Relaxed structures: Ca4ZnAl

One point defect at a time was put into Ca4ZnAl: Al-on-Ca antisite (4-fold site); Zn vacancy; Al-on-Zn antisite. The perfect cell has 24 atoms. Its lattice was held, and the atoms relaxed.

Ca4ZnAl (P4/mmm), relaxed in r2SCAN+D3(BJ) (our DFT code):
{"group": "P4/mmm", "cell": {"a": 3.696, "c": 13.173}, "sites": [["Al", "1d", 0.5, 0.5, 0.5], ["Ca", "2g", 0, 0, 0.3599], ["Ca", "2h", 0.5, 0.5, 0.1332], ["Zn", "1a", 0, 0, 0]]}

Ca4ZnAl (P4/mmm), relaxed in LDA (CP2K):
{"group": "P4/mmm", "cell": {"a": 3.636, "c": 12.972}, "sites": [["Al", "1d", 0.5, 0.5, 0.5], ["Ca", "2g", 0, 0, 0.3594], ["Ca", "2h", 0.5, 0.5, 0.1324], ["Zn", "1a", 0, 0, 0]]}

A neutral Al-on-Ca antisite (4-fold site) in Ca4ZnAl (P4/mmm), 24-atom cell, relaxed in r2SCAN (our DFT code):
{"group": "I4mm", "cell": {"a": 7.451, "c": 26.62}, "sites": [["Al", "2a", 0, 0, 0.1656], ["Al", "8c", 0.1937, 0.1937, 0.2385], ["Ca", "2a", 0, 0, 0.3303], ["Ca", "2a", 0, 0, 0.6871], ["Ca", "2a", 0, 0, 0.8154], ["Ca", "4b", 0, 0.5, 0.1763], ["Ca", "4b", 0, 0.5, 0.3131], ["Ca", "8c", 0.2464, 0.2464, 0.0733], ["Ca", "8c", 0.2481, 0.2481, 0.9378], ["Zn", "2a", 0, 0, 0.0024], ["Zn", "2a", 0, 0, 0.5039], ["Zn", "4b", 0, 0.5, 0.0091]]}

A neutral Al-on-Ca antisite (4-fold site) in Ca4ZnAl (P4/mmm), 24-atom cell, relaxed in PBEsol (our DFT code):
{"group": "I4mm", "cell": {"a": 7.364, "c": 26.063}, "sites": [["Al", "2a", 0, 0, 0.1655], ["Al", "8c", 0.198, 0.198, 0.2396], ["Ca", "2a", 0, 0, 0.3306], ["Ca", "2a", 0, 0, 0.6851], ["Ca", "2a", 0, 0, 0.8135], ["Ca", "4b", 0, 0.5, 0.1763], ["Ca", "4b", 0, 0.5, 0.3146], ["Ca", "8c", 0.2461, 0.2461, 0.0736], ["Ca", "8c", 0.2479, 0.2479, 0.937], ["Zn", "2a", 0, 0, 0.0031], ["Zn", "2a", 0, 0, 0.504], ["Zn", "4b", 0, 0.5, 0.0079]]}

A neutral Al-on-Ca antisite (4-fold site) in Ca4ZnAl (P4/mmm), 24-atom cell, relaxed in r2SCAN+D3(BJ) (our DFT code):
{"group": "I4mm", "cell": {"a": 7.392, "c": 26.347}, "sites": [["Al", "2a", 0, 0, 0.1654], ["Al", "8c", 0.195, 0.195, 0.2387], ["Ca", "2a", 0, 0, 0.3305], ["Ca", "2a", 0, 0, 0.6865], ["Ca", "2a", 0, 0, 0.8145], ["Ca", "4b", 0, 0.5, 0.176], ["Ca", "4b", 0, 0.5, 0.3138], ["Ca", "8c", 0.2463, 0.2463, 0.0735], ["Ca", "8c", 0.248, 0.248, 0.9374], ["Zn", "2a", 0, 0, 0.0026], ["Zn", "2a", 0, 0, 0.5041], ["Zn", "4b", 0, 0.5, 0.0091]]}

A neutral Al-on-Ca antisite (4-fold site) in Ca4ZnAl (P4/mmm), 24-atom cell, relaxed in LDA (CP2K):
{"group": "I4mm", "cell": {"a": 7.271, "c": 25.945}, "sites": [["Al", "2a", 0, 0, 0.1654], ["Al", "8c", 0.197, 0.197, 0.2398], ["Ca", "2a", 0, 0, 0.331], ["Ca", "2a", 0, 0, 0.6856], ["Ca", "2a", 0, 0, 0.814], ["Ca", "4b", 0, 0.5, 0.1763], ["Ca", "4b", 0, 0.5, 0.3148], ["Ca", "8c", 0.2461, 0.2461, 0.0726], ["Ca", "8c", 0.2478, 0.2478, 0.9375], ["Zn", "2a", 0, 0, 0.0027], ["Zn", "2a", 0, 0, 0.5038], ["Zn", "4b", 0, 0.5, 0.0079]]}

A neutral Zn vacancy in Ca4ZnAl (P4/mmm), 24-atom cell, relaxed in r2SCAN (our DFT code):
{"group": "I4/mmm", "cell": {"a": 7.451, "c": 26.62}, "sites": [["Al", "8f", 0.25, 0.25, 0.25], ["Ca", "4e", 0, 0, 0.1806], ["Ca", "4e", 0, 0, 0.3196], ["Ca", "8g", 0, 0.5, 0.1802], ["Ca", "16m", 0.249, 0.249, 0.4333], ["Zn", "2b", 0, 0, 0.5], ["Zn", "4c", 0, 0.5, 0]]}

A neutral Zn vacancy in Ca4ZnAl (P4/mmm), 24-atom cell, relaxed in PBEsol (our DFT code):
{"group": "I4/mmm", "cell": {"a": 7.364, "c": 26.063}, "sites": [["Al", "8f", 0.25, 0.25, 0.25], ["Ca", "4e", 0, 0, 0.1801], ["Ca", "4e", 0, 0, 0.3204], ["Ca", "8g", 0, 0.5, 0.1797], ["Ca", "16m", 0.2491, 0.2491, 0.4329], ["Zn", "2b", 0, 0, 0.5], ["Zn", "4c", 0, 0.5, 0]]}

A neutral Zn vacancy in Ca4ZnAl (P4/mmm), 24-atom cell, relaxed in r2SCAN+D3(BJ) (our DFT code):
{"group": "I4/mmm", "cell": {"a": 7.392, "c": 26.347}, "sites": [["Al", "8f", 0.25, 0.25, 0.25], ["Ca", "4e", 0, 0, 0.1802], ["Ca", "4e", 0, 0, 0.3201], ["Ca", "8g", 0, 0.5, 0.1798], ["Ca", "16m", 0.2495, 0.2495, 0.4332], ["Zn", "2b", 0, 0, 0.5], ["Zn", "4c", 0, 0.5, 0]]}

A neutral Zn vacancy in Ca4ZnAl (P4/mmm), 24-atom cell, relaxed in LDA (CP2K):
{"group": "I4/mmm", "cell": {"a": 7.271, "c": 25.945}, "sites": [["Al", "8f", 0.25, 0.25, 0.25], ["Ca", "4e", 0, 0, 0.1801], ["Ca", "4e", 0, 0, 0.3205], ["Ca", "8g", 0, 0.5, 0.1796], ["Ca", "16m", 0.2487, 0.2487, 0.4337], ["Zn", "2b", 0, 0, 0.5], ["Zn", "4c", 0, 0.5, 0]]}

A neutral Al-on-Zn antisite in Ca4ZnAl (P4/mmm), 24-atom cell, relaxed in r2SCAN (our DFT code):
{"group": "I4/mmm", "cell": {"a": 7.451, "c": 26.62}, "sites": [["Al", "2a", 0, 0, 0], ["Al", "8f", 0.25, 0.25, 0.25], ["Ca", "4e", 0, 0, 0.1804], ["Ca", "4e", 0, 0, 0.3194], ["Ca", "8g", 0, 0.5, 0.1807], ["Ca", "16m", 0.2484, 0.2484, 0.4334], ["Zn", "2b", 0, 0, 0.5], ["Zn", "4c", 0, 0.5, 0]]}

A neutral Al-on-Zn antisite in Ca4ZnAl (P4/mmm), 24-atom cell, relaxed in PBEsol (our DFT code):
{"group": "I4/mmm", "cell": {"a": 7.364, "c": 26.063}, "sites": [["Al", "2a", 0, 0, 0], ["Al", "8f", 0.25, 0.25, 0.25], ["Ca", "4e", 0, 0, 0.1797], ["Ca", "4e", 0, 0, 0.3198], ["Ca", "8g", 0, 0.5, 0.1801], ["Ca", "16m", 0.2484, 0.2484, 0.4327], ["Zn", "2b", 0, 0, 0.5], ["Zn", "4c", 0, 0.5, 0]]}

A neutral Al-on-Zn antisite in Ca4ZnAl (P4/mmm), 24-atom cell, relaxed in r2SCAN+D3(BJ) (our DFT code):
{"group": "I4/mmm", "cell": {"a": 7.392, "c": 26.347}, "sites": [["Al", "2a", 0, 0, 0], ["Al", "8f", 0.25, 0.25, 0.25], ["Ca", "4e", 0, 0, 0.1799], ["Ca", "4e", 0, 0, 0.3198], ["Ca", "8g", 0, 0.5, 0.1802], ["Ca", "16m", 0.2483, 0.2483, 0.433], ["Zn", "2b", 0, 0, 0.5], ["Zn", "4c", 0, 0.5, 0]]}

A neutral Al-on-Zn antisite in Ca4ZnAl (P4/mmm), 24-atom cell, relaxed in LDA (CP2K):
{"group": "I4/mmm", "cell": {"a": 7.271, "c": 25.945}, "sites": [["Al", "2a", 0, 0, 0], ["Al", "8f", 0.25, 0.25, 0.25], ["Ca", "4e", 0, 0, 0.1794], ["Ca", "4e", 0, 0, 0.3199], ["Ca", "8g", 0, 0.5, 0.18], ["Ca", "16m", 0.2479, 0.2479, 0.4333], ["Zn", "2b", 0, 0, 0.5], ["Zn", "4c", 0, 0.5, 0]]}
